Crystal record: Li2Co2Ta2O9 (P-3c1)

The starting structure is that of Mg2Ni2Ta2O9 (P-3c1), with Ni replaced by Co, and Mg replaced by Li.

VASP relaxed the atoms and the lattice in PBE+U, with PBE PAW potentials (Li_sv, O, Co, Ta_pv), a 520 eV cutoff, Gaussian smearing of 0.05 eV, U = 3.32 eV on Co d and 5×5×2 k-points along the computed cell's own vectors. r2SCAN was run once at that geometry, with no U, from the same starting spins. The spins are collinear and spin–orbit coupling is left out, so no moment has an orbital part. An atom's moment is the part within a sphere round it, so the atoms' moments needn't add up to the cell's.

Computing times, on virtual CPUs of a shared Intel Xeon server
Method | k-points | Work | Runs | Total CPU time
PBE+U (VASP) | 5×5×2 | 1 cell of 30 atoms, relaxed | 10 | 3.2 h
r2SCAN (VASP) | 5×5×2 | 1 cell of 30 atoms, fixed geometry | 1 | 47 min
A total includes any relaxation, mostly from another method's geometry, and further runs for band edges, spin states, other properties or references, whose cells and meshes can differ.

The PBE+U formation energy is against the pure elements, each relaxed by the same method but with no U on Co. It includes the fitted corrections of Wang et al. (2021) that the Materials Project uses: −0.687 eV for each O and −1.638 eV for each Co. In a test on known compounds, such values lay typically 0.05 eV per atom from measured enthalpies, and over 0.18 in one case of ten. It doesn't show whether the crystal is stable against other compounds.

Property | Method and value
Net spin moment of the 30-atom cell | PBE+U gives 0.00 μB, r2SCAN gives 0.00 μB
Formation energy | PBE+U gives −2.418 eV/atom
Volume | PBE+U gives 9.98 Å³ per atom

In PBE+U the state given has no atom with a moment of 0.1 μB or more, and a gap at the computed k-points. Its spins started with sizes of 0.6 μB on Co. The crystal was first relaxed from a start with parallel spins, and two other patterns of signs were then tried at that geometry. Both ended with much the same moments as the first. An order that wasn't tried may lie lower. The same was done from high starting moments on Co, which ended 21 meV per atom higher, with up to 3.1 μB on Co. The relaxation kept the symmetry of the atoms and their starting spins. Any distortions of under 0.02 Å were then averaged out.

The crystal is trigonal (P-3c1). Its 30-atom cell in fractional coordinates:
a, b, c = 5.016, 5.016, 13.743 Å; α, β, γ = 90°, 90°, 120°
Li 0.3333 0.6667 0.2105
Li 0.3333 0.6667 0.7105
Li 0.6667 0.3333 0.7895
Li 0.6667 0.3333 0.2895
O 0.3498 0.0077 0.4247
O 0.6579 0.6502 0.4247
O 0.9923 0.3421 0.4247
O 0.6579 0.0077 0.9247
O 0.3498 0.3421 0.9247
O 0.9923 0.6502 0.9247
O 0.6502 0.9923 0.5753
O 0.3421 0.3498 0.5753
O 0.0077 0.6579 0.5753
O 0.3421 0.9923 0.0753
O 0.6502 0.6579 0.0753
O 0.0077 0.3498 0.0753
O 0.2892 0.2892 0.25
O 0 0.7108 0.25
O 0.7108 0 0.25
O 0 0.2892 0.75
O 0.2892 0 0.75
O 0.7108 0.7108 0.75
Co 0.3333 0.6667 0.4976
Co 0.3333 0.6667 0.9976
Co 0.6667 0.3333 0.5024
Co 0.6667 0.3333 0.0024
Ta 0 0 0.1455
Ta 0 0 0.6455
Ta 0 0 0.8545
Ta 0 0 0.3545

Spin moments in μB, in the same order of atoms:
PBE+U: 0.00 0.00 0.00 0.00 0.00 0.00 0.00 0.00 0.00 0.00 0.00 0.00 0.00 0.00 0.00 0.00 0.00 0.00 0.00 0.00 0.00 0.00 0.00 0.00 0.00 0.00 0.00 0.00 0.00 0.00
r2SCAN: 0.00 0.00 0.00 0.00 0.00 0.00 0.00 0.00 0.00 0.00 0.00 0.00 0.00 0.00 0.00 0.00 0.00 0.00 0.00 0.00 0.00 0.00 0.00 0.00 0.00 0.00 0.00 0.00 0.00 0.00